Hf2Ni2Ga (P4/mbm)

The starting structure is a calculated one from the Open Quantum Materials Database.

Method
r2SCAN: meta-GGA DFT (our DFT code), gave the structure
HSE06: hybrid DFT (our DFT code), at the r2SCAN geometry
PBEsol: plane-wave DFT (our DFT code), relaxed for itself
SevenNet-0: machine-learned potential, relaxed for itself

Computing times, on virtual CPUs of a shared AMD EPYC server
Method | k-points | One run
r2SCAN (our DFT code) | 4×4×9 | 65 s on 1 CPU
r2SCAN (VASP) | 4×4×9 | not given
PBEsol (our DFT code) | 4×4×9 | 44 s on 1 CPU
r2SCAN (our DFT code, second run) | 4×4×9 | 83 s on 2 CPUs
r2SCAN-L (VASP) | 4×4×9 | not given
HSE06 (our DFT code) | 4×4×9 | 56 s on 6 CPUs
SevenNet-0 | n/a | under 1 s on 1 CPU
PBEsol+DMFT (w2dynamics) | 10×6×6 | not given
One run is the wall time to compute the 10-atom cell from scratch, at fixed geometry with those k-points, plus any analysis of its bands, orbitals and charges, which differs between methods. DMFT's k-points and times are for primitive cells, which can have fewer atoms, and one run covers its bands and all the iterations of its loop.

The properties listed below are for a state with no moment on Ni. HSE06 tends to make a metal's bands too wide and its moments too large, so a GGA is often nearer to measurement. The density of states is a broadened average over interpolated bands, and can be 20% or more from the value at the Fermi level itself.

Structure
The crystal is tetragonal, P4/mbm (No. 127), with a = 6.906 Å, c = 3.282 Å. Its sites are Ni 4h (0.127, 0.373, 1/2); Ga 2b (0, 0, 1/2); Hf 4g (0.329, 0.171, 0).

Stability
At 0 K, PBEsol finds no imaginary vibration at the zone centre.

Properties
Property | r2SCAN | HSE06 | PBEsol | SevenNet-0
Formation energy (eV/atom) | −0.571 | n/a | −0.583 | −0.607
Volume per atom (Å³) | 15.65 | n/a | 15.42 | 15.87
Bulk modulus (GPa) | n/a | n/a | 159 | 155
Density of states at E_F (states/eV per atom) | 0.59 | 0.45 | 0.65 | n/a
Highest phonon at Γ (cm⁻¹) | n/a | n/a | 277 | 236

It has no band gap in r2SCAN, and the states at the Fermi level are mainly Hf d and Ni d. It has none in HSE06 either. Dynamical mean-field theory (PBEsol+DMFT in w2dynamics; U = 8.5 eV and J = 0.93 eV on Ni d) describes the paramagnet at 600 K. Such results depend on U and J. The paramagnet is a Fermi liquid. It has a mass enhancement of 1.1 and no large unscreened d moment.